Relaxed structures: BaIr2Ni

In BaIr2Ni, every Ir atom was replaced by Zn, Pt or Au. Each began in the structure of BaIr2Ni, and the atoms and the lattice relaxed within its symmetry.

BaIr2Ni (R-3m), relaxed in PBEsol (our DFT code):
{"group": "R-3m", "cell": {"a": 4.312, "c": 16.748}, "sites": [["Ba", "3a", 0, 0, 0], ["Ir", "6c", 0, 0, 0.1775], ["Ni", "3b", 0, 0, 0.5]]}

BaIr2Ni (R-3m), relaxed in LDA (VASP):
{"group": "R-3m", "cell": {"a": 4.291, "c": 16.595}, "sites": [["Ba", "3a", 0, 0, 0], ["Ir", "6c", 0, 0, 0.1778], ["Ni", "3b", 0, 0, 0.5]]}

BaIr2Ni (R-3m), relaxed in MS-B86bl (VASP):
{"group": "R-3m", "cell": {"a": 4.318, "c": 17.022}, "sites": [["Ba", "3a", 0, 0, 0], ["Ir", "6c", 0, 0, 0.1765], ["Ni", "3b", 0, 0, 0.5]]}

BaIr2Ni (R-3m), relaxed in r2SCAN+rVV10+SOC (our DFT code):
{"group": "R-3m", "cell": {"a": 4.315, "c": 16.874}, "sites": [["Ba", "3a", 0, 0, 0], ["Ir", "6c", 0, 0, 0.1778], ["Ni", "3b", 0, 0, 0.5]]}

BaIr2Ni (R-3m), relaxed in HSE06 (our DFT code):
{"group": "R-3m", "cell": {"a": 4.317, "c": 16.888}, "sites": [["Ba", "3a", 0, 0, 0], ["Ir", "6c", 0, 0, 0.1777], ["Ni", "3b", 0, 0, 0.5]]}

BaIr2Ni (R-3m), relaxed in HSE12s+SOC (our DFT code):
{"group": "R-3m", "cell": {"a": 4.344, "c": 16.788}, "sites": [["Ba", "3a", 0, 0, 0], ["Ir", "6c", 0, 0, 0.1781], ["Ni", "3b", 0, 0, 0.5]]}

BaZn2Ni (R-3m), relaxed in PBEsol (our DFT code):
{"group": "R-3m", "cell": {"a": 4.208, "c": 16.995}, "sites": [["Ba", "3a", 0, 0, 0], ["Ni", "3b", 0, 0, 0.5], ["Zn", "6c", 0, 0, 0.1913]]}

BaZn2Ni (R-3m), relaxed in LDA (VASP):
{"group": "R-3m", "cell": {"a": 4.15, "c": 16.81}, "sites": [["Ba", "3a", 0, 0, 0], ["Ni", "3b", 0, 0, 0.5], ["Zn", "6c", 0, 0, 0.1919]]}

BaZn2Ni (R-3m), relaxed in r2SCAN+rVV10+SOC (our DFT code):
{"group": "R-3m", "cell": {"a": 4.217, "c": 17.19}, "sites": [["Ba", "3a", 0, 0, 0], ["Ni", "3b", 0, 0, 0.5], ["Zn", "6c", 0, 0, 0.1905]]}

BaZn2Ni (R-3m), relaxed in HSE06 (our DFT code):
{"group": "R-3m", "cell": {"a": 4.298, "c": 17.358}, "sites": [["Ba", "3a", 0, 0, 0], ["Ni", "3b", 0, 0, 0.5], ["Zn", "6c", 0, 0, 0.1901]]}

BaZn2Ni (R-3m), relaxed in HSE12s+SOC (our DFT code):
{"group": "R-3m", "cell": {"a": 4.305, "c": 17.432}, "sites": [["Ba", "3a", 0, 0, 0], ["Ni", "3b", 0, 0, 0.5], ["Zn", "6c", 0, 0, 0.1903]]}

BaPt2Ni (R-3m), relaxed in PBEsol (our DFT code):
{"group": "R-3m", "cell": {"a": 4.386, "c": 16.228}, "sites": [["Ba", "3a", 0, 0, 0], ["Ni", "3b", 0, 0, 0.5], ["Pt", "6c", 0, 0, 0.1836]]}

BaPt2Ni (R-3m), relaxed in LDA (VASP):
{"group": "R-3m", "cell": {"a": 4.353, "c": 16.059}, "sites": [["Ba", "3a", 0, 0, 0], ["Ni", "3b", 0, 0, 0.5], ["Pt", "6c", 0, 0, 0.1844]]}

BaPt2Ni (R-3m), relaxed in r2SCAN+rVV10+SOC (our DFT code):
{"group": "R-3m", "cell": {"a": 4.383, "c": 16.342}, "sites": [["Ba", "3a", 0, 0, 0], ["Ni", "3b", 0, 0, 0.5], ["Pt", "6c", 0, 0, 0.1845]]}

BaPt2Ni (R-3m), relaxed in HSE06 (our DFT code):
{"group": "R-3m", "cell": {"a": 4.428, "c": 16.294}, "sites": [["Ba", "3a", 0, 0, 0], ["Ni", "3b", 0, 0, 0.5], ["Pt", "6c", 0, 0, 0.1819]]}

BaPt2Ni (R-3m), relaxed in HSE12s+SOC (our DFT code):
{"group": "R-3m", "cell": {"a": 4.436, "c": 16.17}, "sites": [["Ba", "3a", 0, 0, 0], ["Ni", "3b", 0, 0, 0.5], ["Pt", "6c", 0, 0, 0.1853]]}

BaAu2Ni (R-3m), relaxed in PBEsol (our DFT code):
{"group": "R-3m", "cell": {"a": 4.442, "c": 16.401}, "sites": [["Au", "6c", 0, 0, 0.1969], ["Ba", "3a", 0, 0, 0], ["Ni", "3b", 0, 0, 0.5]]}

BaAu2Ni (R-3m), relaxed in LDA (VASP):
{"group": "R-3m", "cell": {"a": 4.395, "c": 16.227}, "sites": [["Au", "6c", 0, 0, 0.1978], ["Ba", "3a", 0, 0, 0], ["Ni", "3b", 0, 0, 0.5]]}

BaAu2Ni (R-3m), relaxed in MS-B86bl (VASP):
{"group": "R-3m", "cell": {"a": 4.477, "c": 16.736}, "sites": [["Au", "6c", 0, 0, 0.1944], ["Ba", "3a", 0, 0, 0], ["Ni", "3b", 0, 0, 0.5]]}

BaAu2Ni (R-3m), relaxed in r2SCAN+rVV10+SOC (our DFT code):
{"group": "R-3m", "cell": {"a": 4.436, "c": 16.55}, "sites": [["Au", "6c", 0, 0, 0.1974], ["Ba", "3a", 0, 0, 0], ["Ni", "3b", 0, 0, 0.5]]}

BaAu2Ni (R-3m), relaxed in HSE06 (our DFT code):
{"group": "R-3m", "cell": {"a": 4.505, "c": 16.634}, "sites": [["Au", "6c", 0, 0, 0.1965], ["Ba", "3a", 0, 0, 0], ["Ni", "3b", 0, 0, 0.5]]}

BaAu2Ni (R-3m), relaxed in HSE12s+SOC (our DFT code):
{"group": "R-3m", "cell": {"a": 4.526, "c": 16.749}, "sites": [["Au", "6c", 0, 0, 0.1979], ["Ba", "3a", 0, 0, 0], ["Ni", "3b", 0, 0, 0.5]]}

BaPt2Ni (R-3m), held on the lattice of BaIr2Ni, relaxed in r2SCAN (our DFT code):
{"group": "R-3m", "cell": {"a": 4.33, "c": 16.969}, "sites": [["Ba", "3a", 0, 0, 0], ["Ni", "3b", 0, 0, 0.5], ["Pt", "6c", 0, 0, 0.1871]]}

BaPt2Ni (R-3m), held on the lattice of BaIr2Ni, relaxed in PBEsol (our DFT code):
{"group": "R-3m", "cell": {"a": 4.312, "c": 16.748}, "sites": [["Ba", "3a", 0, 0, 0], ["Ni", "3b", 0, 0, 0.5], ["Pt", "6c", 0, 0, 0.1864]]}

BaPt2Ni (R-3m), held on the lattice of BaIr2Ni, relaxed in LDA (VASP):
{"group": "R-3m", "cell": {"a": 4.291, "c": 16.594}, "sites": [["Ba", "3a", 0, 0, 0], ["Ni", "3b", 0, 0, 0.5], ["Pt", "6c", 0, 0, 0.1865]]}

BaPt2Ni (R-3m), held on the lattice of BaIr2Ni, relaxed in r2SCAN+rVV10+SOC (our DFT code):
{"group": "R-3m", "cell": {"a": 4.315, "c": 16.874}, "sites": [["Ba", "3a", 0, 0, 0], ["Ni", "3b", 0, 0, 0.5], ["Pt", "6c", 0, 0, 0.187]]}

BaPt2Ni (R-3m), held on the lattice of BaIr2Ni, relaxed in HSE06 (our DFT code):
{"group": "R-3m", "cell": {"a": 4.317, "c": 16.888}, "sites": [["Ba", "3a", 0, 0, 0], ["Ni", "3b", 0, 0, 0.5], ["Pt", "6c", 0, 0, 0.1861]]}

BaPt2Ni (R-3m), held on the lattice of BaIr2Ni, relaxed in HSE12s+SOC (our DFT code):
{"group": "R-3m", "cell": {"a": 4.343, "c": 16.789}, "sites": [["Ba", "3a", 0, 0, 0], ["Ni", "3b", 0, 0, 0.5], ["Pt", "6c", 0, 0, 0.1878]]}
